Relaxed structures: PbSe2

Films of PbSe2 with (100) faces were cut to different thicknesses. Each has the bulk's composition, and bare surfaces. The in-plane lattice was held at the bulk's, and all atoms relaxed.

The (100) surface of PbSe2 (I4/mcm), 6.4 Å film, relaxed in r2SCAN:
12
Lattice="6.4772 0 0 0 7.8036 0 0 0 17.8796" pbc="T T F"
Se 1.054 0 6.425
Se 5.423 3.902 6.425
Pb 3.239 1.951 7.593
Pb 3.239 5.853 7.593
Se 5.785 0 8.024
Se 0.693 3.902 8.024
Se 2.546 0 9.856
Se 3.931 3.902 9.856
Pb 0 1.951 10.287
Pb 0 5.853 10.287
Se 4.292 0 11.455
Se 2.185 3.902 11.455

The (100) surface of PbSe2 (I4/mcm), 6.4 Å film, relaxed in PBEsol:
12
Lattice="6.3806 0 0 0 7.7131 0 0 0 17.8796" pbc="T T F"
Se 1.039 0 6.458
Se 5.342 3.857 6.458
Pb 3.19 1.928 7.587
Pb 3.19 5.785 7.587
Se 5.662 0 8.049
Se 0.718 3.857 8.049
Se 2.472 0 9.831
Se 3.909 3.857 9.831
Pb 0 1.928 10.293
Pb 0 5.785 10.293
Se 4.229 0 11.421
Se 2.151 3.857 11.421

The (100) surface of PbSe2 (I4/mcm), 6.4 Å film, relaxed in r2SCAN+rVV10:
12
Lattice="6.4432 0 0 0 7.7322 0 0 0 17.8796" pbc="T T F"
Se 1.03 0 6.429
Se 5.413 3.866 6.429
Pb 3.222 1.933 7.584
Pb 3.222 5.799 7.584
Se 5.737 0 8.035
Se 0.706 3.866 8.035
Se 2.515 0 9.845
Se 3.928 3.866 9.845
Pb 0 1.933 10.296
Pb 0 5.799 10.296
Se 4.252 0 11.45
Se 2.191 3.866 11.45

The (100) surface of PbSe2 (I4/mcm), 9.6 Å film, relaxed in r2SCAN:
18
Lattice="6.4772 0 0 0 7.8036 0 0 0 21.0699" pbc="T T F"
Se 0.93 0 6.567
Se 5.548 3.902 6.567
Pb 3.239 1.951 7.455
Pb 3.239 5.853 7.455
Se 5.632 0 8.135
Se 0.845 3.902 8.135
Se 2.456 0 9.628
Se 4.021 3.902 9.628
Pb 0 1.951 10.535
Pb 0 5.853 10.535
Se 4.021 0 11.442
Se 2.456 3.902 11.442
Se 0.845 0 12.935
Se 5.632 3.902 12.935
Pb 3.239 1.951 13.615
Pb 3.239 5.853 13.615
Se 5.548 0 14.503
Se 0.93 3.902 14.503

The (100) surface of PbSe2 (I4/mcm), 9.6 Å film, relaxed in PBEsol:
18
Lattice="6.3806 0 0 0 7.7131 0 0 0 21.0699" pbc="T T F"
Se 0.934 0 6.613
Se 5.447 3.857 6.613
Pb 3.19 1.928 7.466
Pb 3.19 5.785 7.466
Se 5.508 0 8.15
Se 0.872 3.857 8.15
Se 2.397 0 9.623
Se 3.984 3.857 9.623
Pb 0 1.928 10.535
Pb 0 5.785 10.535
Se 3.984 0 11.447
Se 2.397 3.857 11.447
Se 0.872 0 12.92
Se 5.508 3.857 12.92
Pb 3.19 1.928 13.604
Pb 3.19 5.785 13.604
Se 5.447 0 14.457
Se 0.934 3.857 14.457

The (100) surface of PbSe2 (I4/mcm), 9.6 Å film, relaxed in r2SCAN+rVV10:
18
Lattice="6.4432 0 0 0 7.7322 0 0 0 21.0699" pbc="T T F"
Se 0.92 0 6.56
Se 5.523 3.866 6.56
Pb 3.222 1.933 7.454
Pb 3.222 5.799 7.454
Se 5.598 0 8.135
Se 0.845 3.866 8.135
Se 2.43 0 9.637
Se 4.013 3.866 9.637
Pb 0 1.933 10.535
Pb 0 5.799 10.535
Se 4.013 0 11.433
Se 2.43 3.866 11.433
Se 0.845 0 12.935
Se 5.598 3.866 12.935
Pb 3.222 1.933 13.616
Pb 3.222 5.799 13.616
Se 5.523 0 14.51
Se 0.92 3.866 14.51

The (100) surface of PbSe2 (I4/mcm), 12.8 Å film, relaxed in r2SCAN:
24
Lattice="6.4772 0 0 0 7.8036 0 0 0 24.2602" pbc="T T F"
Se 0.966 0 6.507
Se 5.511 3.902 6.507
Pb 3.239 1.951 7.461
Pb 3.239 5.853 7.461
Se 5.664 0 8.072
Se 0.813 3.902 8.072
Se 2.48 0 9.671
Se 3.997 3.902 9.671
Pb 0 1.951 10.448
Pb 0 5.853 10.448
Se 4.11 0 11.409
Se 2.367 3.902 11.409
Se 0.871 0 12.852
Se 5.606 3.902 12.852
Pb 3.239 1.951 13.812
Pb 3.239 5.853 13.812
Se 5.718 0 14.589
Se 0.759 3.902 14.589
Se 2.425 0 16.188
Se 4.052 3.902 16.188
Pb 0 1.951 16.799
Pb 0 5.853 16.799
Se 4.205 0 17.753
Se 2.273 3.902 17.753

The (100) surface of PbSe2 (I4/mcm), 12.8 Å film, relaxed in PBEsol:
24
Lattice="6.3806 0 0 0 7.7131 0 0 0 24.2602" pbc="T T F"
Se 0.951 0 6.658
Se 5.429 3.857 6.658
Pb 3.19 1.928 7.501
Pb 3.19 5.785 7.501
Se 5.505 0 8.167
Se 0.876 3.857 8.167
Se 2.423 0 9.668
Se 3.957 3.857 9.668
Pb 0 1.928 10.496
Pb 0 5.785 10.496
Se 4.044 0 11.445
Se 2.337 3.857 11.445
Se 0.853 0 12.815
Se 5.527 3.857 12.815
Pb 3.19 1.928 13.764
Pb 3.19 5.785 13.764
Se 5.614 0 14.593
Se 0.767 3.857 14.593
Se 2.315 0 16.093
Se 4.066 3.857 16.093
Pb 0 1.928 16.759
Pb 0 5.785 16.759
Se 4.142 0 17.602
Se 2.239 3.857 17.602

The (100) surface of PbSe2 (I4/mcm), 12.8 Å film, relaxed in r2SCAN+rVV10:
24
Lattice="6.4432 0 0 0 7.7322 0 0 0 24.2602" pbc="T T F"
Se 0.95 0 6.522
Se 5.494 3.866 6.522
Pb 3.222 1.933 7.47
Pb 3.222 5.799 7.47
Se 5.624 0 8.094
Se 0.819 3.866 8.094
Se 2.457 0 9.679
Se 3.986 3.866 9.679
Pb 0 1.933 10.458
Pb 0 5.799 10.458
Se 4.088 0 11.413
Se 2.356 3.866 11.413
Se 0.866 0 12.847
Se 5.577 3.866 12.847
Pb 3.222 1.933 13.803
Pb 3.222 5.799 13.803
Se 5.678 0 14.581
Se 0.765 3.866 14.581
Se 2.402 0 16.166
Se 4.041 3.866 16.166
Pb 0 1.933 16.79
Pb 0 5.799 16.79
Se 4.171 0 17.738
Se 2.272 3.866 17.738
